Relaxed structures: WSi2C3

In WSi2C3, every W atom was replaced by Mo or Ta. Each began in the structure of WSi2C3, and the atoms and the lattice relaxed within its symmetry.

WSi2C3 (P3m1), relaxed in PBE (GPAW):
{"group": "P3m1", "cell": {"a": 3.109, "c": 8.141}, "sites": [["C", "1a", 0, 0, 0.9798], ["C", "1b", "1/3", "2/3", 0.6684], ["C", "1c", "2/3", "1/3", 0.3583], ["Si", "1b", "1/3", "2/3", 0.9071], ["Si", "1c", "2/3", "1/3", 0.5954], ["W", "1a", 0, 0, 0.241]]}

WSi2C3 (P3m1), relaxed in TPSS (VASP):
{"group": "P3m1", "cell": {"a": 3.091, "c": 8.13}, "sites": [["C", "1a", 0, 0, 0.9777], ["C", "1b", "1/3", "2/3", 0.6685], ["C", "1c", "2/3", "1/3", 0.3607], ["Si", "1b", "1/3", "2/3", 0.9069], ["Si", "1c", "2/3", "1/3", 0.5962], ["W", "1a", 0, 0, 0.2401]]}

MoSi2C3 (P3m1), relaxed in PBE (GPAW):
{"group": "P3m1", "cell": {"a": 3.113, "c": 8.1}, "sites": [["C", "1a", 0, 0, 0.9803], ["C", "1b", "1/3", "2/3", 0.6682], ["C", "1c", "2/3", "1/3", 0.3566], ["Mo", "1a", 0, 0, 0.2423], ["Si", "1b", "1/3", "2/3", 0.9081], ["Si", "1c", "2/3", "1/3", 0.5945]]}

MoSi2C3 (P3m1), relaxed in PBEsol (Quantum ESPRESSO):
{"group": "P3m1", "cell": {"a": 3.089, "c": 8.046}, "sites": [["C", "1a", 0, 0, 0.9805], ["C", "1b", "1/3", "2/3", 0.6683], ["C", "1c", "2/3", "1/3", 0.3568], ["Mo", "1a", 0, 0, 0.2418], ["Si", "1b", "1/3", "2/3", 0.9079], ["Si", "1c", "2/3", "1/3", 0.5946]]}

MoSi2C3 (P3m1), relaxed in TPSS (VASP):
{"group": "P3m1", "cell": {"a": 3.097, "c": 8.102}, "sites": [["C", "1a", 0, 0, 0.9777], ["C", "1b", "1/3", "2/3", 0.6683], ["C", "1c", "2/3", "1/3", 0.3594], ["Mo", "1a", 0, 0, 0.2413], ["Si", "1b", "1/3", "2/3", 0.9076], ["Si", "1c", "2/3", "1/3", 0.5956]]}

TaSi2C3 (P3m1), relaxed in PBE (GPAW):
{"group": "P3m1", "cell": {"a": 3.179, "c": 8.104}, "sites": [["C", "1a", 0, 0, 0.9771], ["C", "1b", "1/3", "2/3", 0.6673], ["C", "1c", "2/3", "1/3", 0.3581], ["Si", "1b", "1/3", "2/3", 0.9075], ["Si", "1c", "2/3", "1/3", 0.5951], ["Ta", "1a", 0, 0, 0.2449]]}

TaSi2C3 (P3m1), relaxed in TPSS (VASP):
{"group": "P3m1", "cell": {"a": 3.164, "c": 8.086}, "sites": [["C", "1a", 0, 0, 0.9756], ["C", "1b", "1/3", "2/3", 0.6674], ["C", "1c", "2/3", "1/3", 0.3595], ["Si", "1b", "1/3", "2/3", 0.9072], ["Si", "1c", "2/3", "1/3", 0.5957], ["Ta", "1a", 0, 0, 0.2446]]}
